Crystal record: Zr2AlSb3 (P-4m2)

Zr2AlSb3 was derived from Zr2GaSb3 (P-4m2; itself a constructed crystal) by replacing Ga by Al.

Method
The geometry is from r2SCAN (our DFT code, 500 eV cutoff) under symmetry constraints. Values from PBEsol (our DFT code) follow a separate relaxation.

Computing times, on virtual CPUs of a shared AMD EPYC server
Method | k-points | One run
r2SCAN (our DFT code) | 9×9×4 | 54 s on 1 CPU
PBEsol (our DFT code) | 9×9×4 | 24 s on 1 CPU
r2SCAN-L (VASP) | 9×9×4 | not given
SCAN (VASP) | 9×9×4 | not given
HSE06 (our DFT code) | 7×7×3 | 94 s on 2 CPUs
One run is the wall time to compute the 6-atom cell from scratch, at fixed geometry with those k-points, plus any analysis of its bands, orbitals and charges, which differs between methods.

The plasma energy is the unscreened one, from the bands' slopes on the Fermi surface, which was sampled on a fine grid of its own, and not on the k-mesh. It is not the plasmon's energy, which is shifted by transitions between bands. Among metals that have been measured, Drude fits to optical data mostly come within 10% of such values for simple and noble metals. They are up to about 40% lower for transition metals and their compounds, and lower still for strongly correlated ones. The mean over directions is a root mean square, and can be far from the value in any one direction: here the values in the basal plane and along c differ by a factor of up to 2.9. The resistivity is only the part that phonons cause in a perfect, ordered crystal, by the Boltzmann equation with harmonic phonons and no thermal expansion. In tests, half of 74 compounds measured 1.1 to 2 times r2SCAN's value, or 1.2 to 2.1 times PBEsol's, in part from their defects. A quarter measured more, carbides often several times as much, and a few about a third less than was computed. The mean over directions is the inverse of the mean conductivity, and is near a polycrystal's value.

Properties
Property | r2SCAN | PBEsol
Formation energy (eV/atom) | −0.652 | −0.636
Volume per atom (Å³) | 22.72 | 22.03
Resistivity from phonons at 300 K (mean over directions), in μΩ cm | 30.9 | 28.4
Drude plasma energy (mean over directions), in eV | 3.76 | 3.66

It has no band gap in r2SCAN, and the states at the Fermi level are mainly Zr d and Sb p. It has none in HSE06 either.

Experiment
The measured lattice constant a is 3.91644 Å at 295 K (Maryskevych et al., 2025), while r2SCAN gives 3.939 Å. The measured lattice constant c is 8.72525 Å at 295 K (Maryskevych et al., 2025), while r2SCAN gives 8.786 Å.

Stability
At 0 K, r2SCAN finds no imaginary vibration in a supercell of 108 atoms.

Structure
The crystal is tetragonal (P-4m2). Its primitive cell in fractional coordinates:
a, b, c = 3.939, 3.939, 8.786 Å; α, β, γ = 90°, 90°, 90°
Al 0 0 0
Zr 0 0.5 0.2628
Zr 0.5 0 0.7372
Sb 0.5 0.5 0
Sb 0 0.5 0.6177
Sb 0.5 0 0.3823